Relaxed structures: TaMo3

One point defect at a time was put into TaMo3: Mo vacancy (site 1 of 4); Mo vacancy (site 4 of 4). The perfect cell has 32 atoms. Its lattice was held, and the atoms relaxed.

A neutral Mo vacancy (site 1 of 4) in TaMo3 (P4/mmm), 32-atom cell, relaxed in r2SCAN:
{"group": "I4/mmm", "cell": {"a": 6.363, "c": 25.538}, "sites": [["Mo", "2a", 0, 0, 0], ["Mo", "4c", 0, 0.5, 0], ["Mo", "4d", 0, 0.5, 0.25], ["Mo", "4e", 0, 0, 0.1276], ["Mo", "4e", 0, 0, 0.25], ["Mo", "4e", 0, 0, 0.3713], ["Mo", "8g", 0, 0.5, 0.1275], ["Mo", "16m", 0.2498, 0.2498, 0.1882], ["Ta", "16m", 0.2469, 0.2469, 0.4379]]}

A neutral Mo vacancy (site 1 of 4) in TaMo3 (P4/mmm), 32-atom cell, relaxed in PBEsol:
{"group": "I4/mmm", "cell": {"a": 6.321, "c": 25.375}, "sites": [["Mo", "2a", 0, 0, 0], ["Mo", "4c", 0, 0.5, 0], ["Mo", "4d", 0, 0.5, 0.25], ["Mo", "4e", 0, 0, 0.1273], ["Mo", "4e", 0, 0, 0.2499], ["Mo", "4e", 0, 0, 0.3714], ["Mo", "8g", 0, 0.5, 0.1274], ["Mo", "16m", 0.2498, 0.2498, 0.1883], ["Ta", "16m", 0.247, 0.247, 0.4378]]}

A neutral Mo vacancy (site 4 of 4) in TaMo3 (P4/mmm), 32-atom cell, relaxed in r2SCAN (doubtful: the result may have an error that comes from the set-up or the analysis):
{"group": "I4mm", "cell": {"a": 6.363, "c": 25.538}, "sites": [["Mo", "2a", 0, 0, 0.1209], ["Mo", "2a", 0, 0, 0.2498], ["Mo", "2a", 0, 0, 0.4978], ["Mo", "2a", 0, 0, 0.6208], ["Mo", "2a", 0, 0, 0.75], ["Mo", "2a", 0, 0, 0.8775], ["Mo", "2a", 0, 0, 0.9983], ["Mo", "4b", 0, 0.5, 0.122], ["Mo", "4b", 0, 0.5, 0.2511], ["Mo", "4b", 0, 0.5, 0.3793], ["Mo", "4b", 0, 0.5, 0.4999], ["Mo", "8c", 0.2483, 0.2483, 0.4378], ["Mo", "8c", 0.2499, 0.2499, 0.0615], ["Ta", "8c", 0.2472, 0.2472, 0.3139], ["Ta", "8c", 0.2498, 0.2498, 0.6873]]}

A neutral Mo vacancy (site 4 of 4) in TaMo3 (P4/mmm), 32-atom cell, relaxed in PBEsol (doubtful: the result may have an error that comes from the set-up or the analysis):
{"group": "I4mm", "cell": {"a": 6.321, "c": 25.375}, "sites": [["Mo", "2a", 0, 0, 0.121], ["Mo", "2a", 0, 0, 0.2497], ["Mo", "2a", 0, 0, 0.4979], ["Mo", "2a", 0, 0, 0.621], ["Mo", "2a", 0, 0, 0.7502], ["Mo", "2a", 0, 0, 0.8775], ["Mo", "2a", 0, 0, 0.9982], ["Mo", "4b", 0, 0.5, 0.1221], ["Mo", "4b", 0, 0.5, 0.251], ["Mo", "4b", 0, 0.5, 0.379], ["Mo", "4b", 0, 0.5, 0.4998], ["Mo", "8c", 0.2481, 0.2481, 0.4379], ["Mo", "8c", 0.25, 0.25, 0.0615], ["Ta", "8c", 0.2473, 0.2473, 0.3141], ["Ta", "8c", 0.2498, 0.2498, 0.6872]]}
